Sr2Co6Al3Ga (P-6m2)

This crystal was modelled from SrIr3Ga2 (P6/mmm) by replacing Ir by Co, then replacing 75% of the Ga by Al in an ordered pattern.

How was it computed?
The DFT code relaxed the cell in r2SCAN, with the DFT code's soft PAW datasets, plane waves to 500 eV, Gaussian smearing of 0.1 eV. A copy was also relaxed with PBEsol and the machine-learned potential SevenNet-0.

Computing times, on virtual CPUs of a shared AMD EPYC server
Method | k-points | One run
r2SCAN | 7×7×4 | 3 min on 1 CPU
PBEsol | 7×7×4 | 1.7 min on 1 CPU
r2SCAN (second run) | 7×7×4 | 98 s on 1 CPU
SevenNet-0 | n/a | under 1 s on 1 CPU
PBEsol+DMFT (w2dynamics) | 8×8×4 | not given
One run is the wall time to compute the 12-atom cell from scratch, at fixed geometry with those k-points, plus any analysis of its bands, orbitals and charges, which differs between methods. DMFT's k-points and times are for primitive cells, which can have fewer atoms, and one run covers its bands and all the iterations of its loop.

r2SCAN tends to overstate a metal's moments. The density of states is a broadened average over interpolated bands, and can be 20% or more from the value at the Fermi level itself. The spins were started parallel, and another order may lie lower.

Where are the atoms?
data_Sr2Co6Al3Ga
_symmetry_space_group_name_H-M 'P-6m2'
_symmetry_Int_Tables_number 187
_cell_length_a 5.483
_cell_length_b 5.483
_cell_length_c 7.54
_cell_angle_alpha 90
_cell_angle_beta 90
_cell_angle_gamma 120
loop_
_atom_site_label
_atom_site_fract_x
_atom_site_fract_y
_atom_site_fract_z
Al1 0.3333 0.6667 0
Al2 0.3333 0.6667 0.5
Al3 0.6667 0.3333 0
Ga1 0.6667 0.3333 0.5
Sr1 0 0 0
Sr2 0 0 0.5
Co1 0.5001 0.0002 0.2502

What does the calculation predict?
Property | r2SCAN | PBEsol | SevenNet-0
Formation energy (eV/atom) | −0.072 | −0.123 | −0.205
Spin moment per atom (μB) | 0.59 | 0.35 | n/a
Volume per atom (Å³) | 16.36 | 15.22 | 16.02
Bulk modulus (GPa) | n/a | 112 | 112
Density of states within 0.4 eV of E_F (states/eV per atom) | 0.53 | 1.11 | n/a
Shear modulus (GPa) | n/a | 60 | 54

It has no band gap in r2SCAN. Dynamical mean-field theory (PBEsol+DMFT in w2dynamics; U = 7.3 eV and J = 0.88 eV on Co d) describes the paramagnet at 600 K. Such results depend on U and J. The paramagnet is a Fermi liquid. It has a mass enhancement of 2.4 and no large unscreened d moment.

What is known of its stability?
At 0 K, r2SCAN finds no imaginary vibration at the zone centre.